Monoclinic Sr2AuCu from first principles

The starting structure is a calculated one from the Alexandria database (agm003629307).

Structure relaxed by r2SCAN in our DFT code. Also run on that structure: the hybrid HSE06 (our DFT code) and the hybrid HSEsol+SOC (our DFT code). Relaxed separately: PBEsol (our DFT code).

Computing times, on virtual CPUs of a shared AMD EPYC server
Method | k-points | One run
r2SCAN (our DFT code) | 6×8×5 | 2.1 min on 1 CPU
r2SCAN (VASP) | 6×8×5 | not given
PBEsol (our DFT code) | 6×8×5 | 74 s on 1 CPU
r2SCAN+SOC (our DFT code) | 6×8×5 | 75 s on 4 CPUs
OFR2 (VASP) | 6×8×5 | not given
HSE06 (our DFT code) | 6×8×5 | 83 s on 8 CPUs
HSEsol+SOC (our DFT code) | 6×8×5 | 4.5 min on 16 CPUs
One run is the wall time to compute the 8-atom cell from scratch, at fixed geometry with those k-points, plus any analysis of its bands, orbitals and charges, which differs between methods.

HSE06 tends to make a metal's bands too wide and its moments too large, so a GGA is often nearer to measurement. HSEsol+SOC tends to make a metal's bands too wide and its moments too large, so a GGA is often nearer to measurement. HSEsol is HSE06's screened hybrid on PBEsol in place of PBE. The density of states is a broadened average over interpolated bands, and can be 20% or more from the value at the Fermi level itself.

The crystal is monoclinic (P21/m). Its primitive cell in extended XYZ format, in Å:
8
Lattice="6.1767 0 -0.0008 0 4.5118 0 -2.9871 0 8.2805" pbc="T T T"
Cu 3.24 3.384 2.321
Cu -0.051 1.128 5.959
Sr 0.012 3.384 3.558
Sr 3.178 1.128 4.722
Sr 1.62 3.384 7.699
Sr 1.57 1.128 0.581
Au -1.374 3.384 6.472
Au 4.564 1.128 1.808

Property | Method and value
Formation energy (eV/atom) | r2SCAN gives −0.443, PBEsol gives −0.394
Volume per atom (Å³) | r2SCAN gives 28.84, PBEsol gives 27.74
Bulk modulus (GPa) | PBEsol gives 37
Density of states at E_F (states/eV per atom) | r2SCAN gives 0.54, HSE06 gives 0.48, PBEsol gives 0.53, HSEsol+SOC gives 0.48
Highest phonon at Γ (cm⁻¹) | PBEsol gives 142

It has no band gap in r2SCAN. It has none in HSE06 or HSEsol+SOC either.

At 0 K, PBEsol finds no imaginary vibration at the zone centre.